Orthorhombic PdNi6In5 from first principles

The starting structure is that of NiIn (P6/mmm), with 1/6 of the In replaced by Pd in one ordered arrangement.

How was it computed?
We optimised the atoms and lattice with plane-wave PBEsol in VASP, keeping the symmetry. For comparison we relaxed it with the machine-learned potential SevenNet-l3i5.

Computing times, on virtual CPUs of a shared server
Method | k-points | One run
PBEsol (VASP) | 7×7×7 | 3.2 min on 12 CPUs
SevenNet-l3i5 | n/a | 1 s on 1 CPU
One run is the wall time to compute the 12-atom cell from scratch, at fixed geometry with those k-points, plus any analysis of its bands, orbitals and charges, which differs between methods.

The density of states is a broadened average over interpolated bands, and can be 20% or more from the value at the Fermi level itself. The properties listed below are for a state with no moment on Ni.

Where are the atoms?
The crystal is orthorhombic (Imm2). Its primitive cell in POSCAR format:
PdNi6In5
1.0
2.5559 -4.3171 4.4405
-2.5559 4.3171 4.4405
-2.5559 -4.3171 -4.4405
Ni Pd In
6 1 5
Direct
0.9956 0.0034 0.4981
0.9956 0.4975 0.9922
0.2417 0.4998 0.742
0.5053 0.0034 0.0078
0.5053 0.4975 0.5019
0.7578 0.4998 0.258
0.3307 0.3307 0
0.8356 0.3356 0.5
0.6426 0.6426 0
0.2462 0.9998 0.2464
0.1903 0.6903 0.5
0.7534 0.9998 0.7536

What does the calculation predict?
Property | PBEsol | SevenNet-l3i5
Formation energy (eV/atom) | −0.169 | −0.162
Volume per atom (Å³) | 16.33 | 17.05
Bulk modulus (GPa) | n/a | 114
Density of states within 0.4 eV of E_F (states/eV per atom) | 0.60 | n/a

It has no band gap in PBEsol.

What is known of its stability?
At 0 K, SevenNet-l3i5 finds no imaginary vibration at the zone centre.